Relaxed structures: MnFe8Pt2Pd

One point defect at a time was put into MnFe8Pt2Pd: Fe vacancy (site 1 of 5); Mn-on-Fe antisite (site 2 of 5). The perfect cell has 24 atoms. Its lattice was held, and the atoms relaxed.

MnFe8Pt2Pd (Pm), spin-polarized, not the ground state, relaxed in PBEsol:
{"group": "Pm", "cell": {"a": 5.125, "b": 3.798, "c": 8.12, "beta": 108.4}, "sites": [["Fe", "1a", 0.1665, 0, 0.333], ["Fe", "1a", 0.5004, 0, 0.0005], ["Fe", "1b", 0.0022, 0.5, 0.4959], ["Fe", "1b", 0.1726, 0.5, 0.8381], ["Fe", "1b", 0.3321, 0.5, 0.1664], ["Fe", "1b", 0.4933, 0.5, 0.4957], ["Fe", "1b", 0.6654, 0.5, 0.8381], ["Fe", "1b", 0.8347, 0.5, 0.1666], ["Mn", "1a", 0.833, 0, 0.6661], ["Pd", "1a", 0.0005, 0, 0.0008], ["Pt", "1a", 0.3339, 0, 0.668], ["Pt", "1a", 0.6654, 0, 0.3309]]}

A neutral Fe vacancy (site 1 of 5) in MnFe8Pt2Pd (Pm), 24-atom cell, spin-polarized, not the ground state, relaxed in PBEsol:
23
Lattice="-3.7985 5.125 0 3.7985 5.125 0 0 -2.5625 -7.7048" pbc="T T T"
Fe 0.109 -0.301 -7.684
Fe -0.109 4.824 -7.684
Fe -1.899 1.003 -6.545
Fe 1.899 1.127 -6.49
Fe 1.899 3.612 -6.454
Fe -1.899 3.658 -6.348
Pt 0.007 -0.003 -5.143
Mn -0.035 2.56 -5.139
Pt -0.007 5.122 -5.143
Mn 0.035 7.685 -5.139
Fe -1.899 1.476 -3.905
Fe 1.899 1.492 -3.843
Fe 1.899 4.012 -3.799
Fe -1.899 4.09 -3.68
Fe -0.099 0.297 -2.595
Fe 0.099 5.422 -2.595
Pt -0.076 2.837 -2.461
Pt 0.076 7.962 -2.461
Fe 1.899 3.879 -1.261
Fe -1.899 6.386 -1.331
Fe 1.899 6.457 -1.243
Pd -0.141 4.839 -0.116
Pd 0.141 9.964 -0.116

A neutral Mn-on-Fe antisite (site 2 of 5) in MnFe8Pt2Pd (Pm), 24-atom cell, spin-polarized, not the ground state, relaxed in PBEsol (doubtful: the cells may differ in a second way, such as a distortion that only some of them made, so their differences needn't come from the stated change):
24
Lattice="-3.7985 5.125 0 3.7985 5.125 0 0 -2.5625 -7.7048" pbc="T T T"
Fe 1.899 3.887 -6.491
Fe -1.899 3.982 -6.506
Mn -1.899 1.334 -6.414
Fe 1.899 1.346 -6.409
Pt -0.011 0.122 -5.148
Mn -0.017 2.723 -5.123
Pt 0.011 5.247 -5.148
Mn 0.017 7.848 -5.123
Fe 1.899 1.33 -3.866
Fe -1.899 1.34 -3.812
Fe 1.899 3.94 -3.793
Fe -1.899 3.96 -3.78
Fe -0.011 -0.074 -2.57
Pt 0.014 2.512 -2.55
Fe 0.011 5.051 -2.57
Pt -0.014 7.637 -2.55
Fe -1.899 6.234 -1.377
Fe 1.899 6.243 -1.357
Fe -1.899 3.691 -1.251
Fe 1.899 3.689 -1.182
Fe -0.004 2.476 -0.007
Pd -0.015 5.065 -0.007
Fe 0.004 7.601 -0.007
Pd 0.015 10.19 -0.007
